Relaxed structures: Zn3SeTe2

Films of Zn3SeTe2 with (11-20) faces were cut to different thicknesses. Each has the bulk's composition, and bare surfaces. Indices refer to the conventional cell of the ordered crystal (P3m1). On the cubic axes of the simpler crystal in which Se and Te aren't told apart, (11-20) is of the type {110}. The in-plane lattice was held at the bulk's, and all atoms relaxed.

The (11-20) surface of Zn3SeTe2 (P3m1), 4.2 Å film, relaxed in PBEsol (VASP):
12
Lattice="10.2607 0 0 0 7.269 0 0 0 15.0983" pbc="T T F"
Te 9.497 0.982 6.182
Te 2.72 3.507 6.202
Se 6.119 5.871 6.476
Zn 1.586 1.399 7.189
Zn 5.067 3.845 7.234
Zn 8.357 6.202 7.271
Zn 8.357 2.568 7.827
Zn 5.067 0.211 7.864
Zn 1.586 5.034 7.909
Se 6.119 2.236 8.623
Te 9.497 4.617 8.917
Te 2.72 7.142 8.896

The (11-20) surface of Zn3SeTe2 (P3m1), 6.3 Å film, relaxed in PBEsol (VASP):
18
Lattice="10.2607 0 0 0 7.269 0 0 0 17.1967" pbc="T T F"
Te 9.321 1.229 6.251
Te 2.662 3.65 6.259
Se 5.997 5.992 6.498
Zn 1.541 1.431 6.907
Zn 8.32 6.249 6.957
Zn 5.105 3.832 7.051
Se 6.097 2.243 8.598
Zn 8.582 2.191 8.598
Zn 1.91 4.61 8.598
Te 9.517 4.66 8.598
Te 2.698 7.13 8.598
Zn 5.347 7.09 8.598
Zn 5.105 3.832 10.146
Zn 8.32 6.249 10.24
Zn 1.541 1.431 10.29
Se 5.997 5.992 10.698
Te 9.321 1.229 10.945
Te 2.662 3.65 10.937

The (11-20) surface of Zn3SeTe2 (P3m1), 8.4 Å film, relaxed in PBEsol (VASP):
24
Lattice="10.2607 0 0 0 7.269 0 0 0 19.295" pbc="T T F"
Te 9.337 1.218 6.17
Te 2.674 3.643 6.195
Se 5.977 6.002 6.525
Zn 1.518 1.479 6.972
Zn 8.285 6.309 7.031
Zn 5.053 3.874 7.175
Zn 8.531 2.273 8.419
Zn 1.813 4.709 8.412
Zn 5.312 7.174 8.54
Se 6.072 2.299 8.689
Te 9.449 4.721 8.668
Te 2.673 7.181 8.66
Te 9.449 1.086 10.627
Te 2.673 3.547 10.635
Se 6.072 5.933 10.606
Zn 5.312 3.54 10.755
Zn 1.813 1.075 10.883
Zn 8.531 5.907 10.876
Zn 5.053 0.24 12.12
Zn 8.285 2.675 12.264
Zn 1.518 5.114 12.323
Se 5.977 2.368 12.77
Te 2.674 0.009 13.1
Te 9.337 4.852 13.125
